Relaxed structures: V2CSi

The amount of N in V2CSi was varied, by putting it in place of one C atom in cells of 28 and 16 atoms. In each cell the atoms and the lattice relaxed.

V2CSi (R-3m), relaxed in LDA (CP2K):
{"group": "R-3m", "cell": {"a": 2.85, "c": 18.807}, "sites": [["C", "3b", 0, 0, 0.5], ["Si", "3a", 0, 0, 0], ["V", "6c", 0, 0, 0.2251]]}

N substituting for C in V2CSi (R-3m), 14.3% N, relaxed in PBEsol (VASP):
{"group": "R-3", "cell": {"a": 7.597, "c": 18.897}, "sites": [["C", "18f", 0.0473, 0.2382, 0.6659], ["N", "3a", 0, 0, 0], ["Si", "3b", 0, 0, 0.5], ["Si", "18f", 0.0283, 0.2186, 0.1672], ["V", "6c", 0, 0, 0.2758], ["V", "18f", 0.0491, 0.2386, 0.3925], ["V", "18f", 0.0493, 0.2369, 0.9424]]}

N substituting for C in V2CSi (R-3m), 14.3% N, relaxed in LDA (CP2K):
{"group": "R-3", "cell": {"a": 7.569, "c": 18.667}, "sites": [["C", "18f", 0.0472, 0.2381, 0.6656], ["N", "3a", 0, 0, 0], ["Si", "3b", 0, 0, 0.5], ["Si", "18f", 0.0249, 0.2149, 0.1673], ["V", "6c", 0, 0, 0.2761], ["V", "18f", 0.0494, 0.2388, 0.3928], ["V", "18f", 0.0496, 0.237, 0.9425]]}

N substituting for C in V2CSi (R-3m), 25% N, relaxed in PBEsol (VASP):
{"group": "R-3m", "cell": {"a": 5.717, "c": 18.985}, "sites": [["C", "9e", 0, 0.5, 0], ["N", "3a", 0, 0, 0], ["Si", "3b", 0, 0, 0.5], ["Si", "9d", 0, 0.5, 0.5], ["V", "6c", 0, 0, 0.2747], ["V", "18h", 0.0017, 0.5008, 0.7245]]}

N substituting for C in V2CSi (R-3m), 25% N, relaxed in LDA (CP2K):
{"group": "R-3m", "cell": {"a": 5.689, "c": 18.782}, "sites": [["C", "9e", 0, 0.5, 0], ["N", "3a", 0, 0, 0], ["Si", "3b", 0, 0, 0.5], ["Si", "9d", 0, 0.5, 0.5], ["V", "6c", 0, 0, 0.2746], ["V", "18h", 0.0018, 0.5009, 0.7245]]}
